Relaxed structures: Ti2GaC

The amount of Si in Ti2GaC was varied, by putting it in place of one C atom in cells of 32 and 16 atoms. In each cell the atoms and the lattice relaxed.

Si substituting for C in Ti2GaC (P63/mmc), 12.5% Si, relaxed in r2SCAN:
{"group": "P-3m1", "cell": {"a": 6.234, "c": 13.384}, "sites": [["C", "1b", 0, 0, 0.5], ["C", "3e", 0, 0.5, 0], ["C", "3f", 0, 0.5, 0.5], ["Ga", "2d", "1/3", "2/3", 0.7421], ["Ga", "6i", 0.1713, 0.3426, 0.2515], ["Si", "1a", 0, 0, 0], ["Ti", "2d", "1/3", "2/3", 0.0843], ["Ti", "2d", "1/3", "2/3", 0.4168], ["Ti", "6i", 0.1661, 0.3321, 0.585], ["Ti", "6i", 0.1808, 0.3616, 0.9073]]}

Si substituting for C in Ti2GaC (P63/mmc), 12.5% Si, relaxed in PBEsol:
{"group": "P-3m1", "cell": {"a": 6.185, "c": 13.322}, "sites": [["C", "1b", 0, 0, 0.5], ["C", "3e", 0, 0.5, 0], ["C", "3f", 0, 0.5, 0.5], ["Ga", "2d", "1/3", "2/3", 0.7417], ["Ga", "6i", 0.17, 0.3399, 0.2514], ["Si", "1a", 0, 0, 0], ["Ti", "2d", "1/3", "2/3", 0.0842], ["Ti", "2d", "1/3", "2/3", 0.4167], ["Ti", "6i", 0.1661, 0.3322, 0.5847], ["Ti", "6i", 0.1813, 0.3626, 0.9073]]}

Si substituting for C in Ti2GaC (P63/mmc), 12.5% Si, relaxed in r2SCAN+D3(BJ):
{"group": "P-3m1", "cell": {"a": 6.199, "c": 13.3}, "sites": [["C", "1b", 0, 0, 0.5], ["C", "3e", 0, 0.5, 0], ["C", "3f", 0, 0.5, 0.5], ["Ga", "2d", "1/3", "2/3", 0.742], ["Ga", "6i", 0.1711, 0.3422, 0.2514], ["Si", "1a", 0, 0, 0], ["Ti", "2d", "1/3", "2/3", 0.0847], ["Ti", "2d", "1/3", "2/3", 0.4163], ["Ti", "6i", 0.166, 0.332, 0.5856], ["Ti", "6i", 0.1806, 0.3612, 0.9066]]}

Si substituting for C in Ti2GaC (P63/mmc), 12.5% Si, relaxed in HSE06:
{"group": "P-3m1", "cell": {"a": 6.202, "c": 13.412}, "sites": [["C", "1b", 0, 0, 0.5], ["C", "3e", 0, 0.5, 0], ["C", "3f", 0, 0.5, 0.5], ["Ga", "2d", "1/3", "2/3", 0.742], ["Ga", "6i", 0.1698, 0.3397, 0.2515], ["Si", "1a", 0, 0, 0], ["Ti", "2d", "1/3", "2/3", 0.0839], ["Ti", "2d", "1/3", "2/3", 0.4173], ["Ti", "6i", 0.1661, 0.3321, 0.5839], ["Ti", "6i", 0.1812, 0.3623, 0.9085]]}

Si substituting for C in Ti2GaC (P63/mmc), 25% Si, relaxed in r2SCAN:
16
Lattice="3.0419 0 0 -1.5209 2.6344 0 0 0 28.4491" pbc="T T T"
Si 0 0 0
Ti 1.521 0.878 2.041
Ga 0 1.756 4.171
Ti 1.521 0.878 6.367
C 0 0 7.522
Ti 0 1.756 8.671
Ga 1.521 0.878 10.873
Ti 0 1.756 13.076
C 0 0 14.225
Ti 1.521 0.878 15.373
Ga 0 1.756 17.576
Ti 1.521 0.878 19.778
C 0 0 20.927
Ti 0 1.756 22.082
Ga 1.521 0.878 24.278
Ti 0 1.756 26.409

Si substituting for C in Ti2GaC (P63/mmc), 25% Si, relaxed in PBEsol:
16
Lattice="3.0184 0 0 -1.5092 2.614 0 0 0 28.3171" pbc="T T T"
Si 0 0 0
Ti 1.509 0.871 2.028
Ga 0 1.743 4.151
Ti 1.509 0.871 6.339
C 0 0 7.485
Ti 0 1.743 8.627
Ga 1.509 0.871 10.821
Ti 0 1.743 13.017
C 0 0 14.159
Ti 1.509 0.871 15.3
Ga 0 1.743 17.496
Ti 1.509 0.871 19.69
C 0 0 20.833
Ti 0 1.743 21.979
Ga 1.509 0.871 24.166
Ti 0 1.743 26.289

Si substituting for C in Ti2GaC (P63/mmc), 25% Si, relaxed in r2SCAN+D3(BJ):
16
Lattice="3.0244 0 0 -1.5122 2.6192 0 0 0 28.2884" pbc="T T T"
Si 0 0 0
Ti 1.512 0.873 2.03
Ga 0 1.746 4.147
Ti 1.512 0.873 6.324
C 0 0 7.479
Ti 0 1.746 8.629
Ga 1.512 0.873 10.812
Ti 0 1.746 12.995
C 0 0 14.144
Ti 1.512 0.873 15.293
Ga 0 1.746 17.477
Ti 1.512 0.873 19.66
C 0 0 20.809
Ti 0 1.746 21.964
Ga 1.512 0.873 24.142
Ti 0 1.746 26.258

Si substituting for C in Ti2GaC (P63/mmc), 25% Si, relaxed in HSE06:
16
Lattice="3.0213 0 0 -1.5106 2.6165 0 0 0 28.6162" pbc="T T T"
Si 0 0 0
Ti 1.511 0.872 2.066
Ga 0 1.744 4.217
Ti 1.511 0.872 6.437
C 0 0 7.583
Ti 0 1.744 8.723
Ga 1.511 0.872 10.945
Ti 0 1.744 13.169
C 0 0 14.308
Ti 1.511 0.872 15.447
Ga 0 1.744 17.671
Ti 1.511 0.872 19.893
C 0 0 21.033
Ti 0 1.744 22.179
Ga 1.511 0.872 24.399
Ti 0 1.744 26.55
